Relaxed structures: HfTaSe4

Biaxial strain was applied to a sheet of HfTaSe4 in its plane. Positive strain is tensile. Only the atoms relaxed in the strained cells.

A sheet of HfTaSe4, -2% biaxial strain in its plane, relaxed in PBE (GPAW):
6
Lattice="6.1611 0 0 0 3.5472 0 0 0 16.2809" pbc="T T F"
Se 2.01 0 6.479
Se 5.168 1.774 6.496
Ta 0 0 8.14
Hf 3.081 1.774 8.14
Se 4.151 0 9.802
Se 0.993 1.774 9.785

A sheet of HfTaSe4, -1% biaxial strain in its plane, relaxed in PBE (GPAW):
6
Lattice="6.224 0 0 0 3.5834 0 0 0 16.2809" pbc="T T F"
Se 2.029 0 6.494
Se 5.223 1.792 6.511
Ta 0 0 8.14
Hf 3.112 1.792 8.14
Se 4.195 0 9.787
Se 1.001 1.792 9.77

A sheet of HfTaSe4, +1% biaxial strain in its plane, relaxed in PBE (GPAW):
6
Lattice="6.3498 0 0 0 3.6558 0 0 0 16.2809" pbc="T T F"
Se 2.067 0 6.524
Se 5.331 1.828 6.54
Ta 0 0 8.14
Hf 3.175 1.828 8.14
Se 1.019 1.828 9.741
Se 4.283 0 9.757

A sheet of HfTaSe4, +2% biaxial strain in its plane, relaxed in PBE (GPAW):
6
Lattice="6.4126 0 0 0 3.692 0 0 0 16.2809" pbc="T T F"
Se 2.086 0 6.539
Se 5.385 1.846 6.555
Ta 0 0 8.14
Hf 3.206 1.846 8.14
Se 4.327 0 9.741
Se 1.028 1.846 9.726
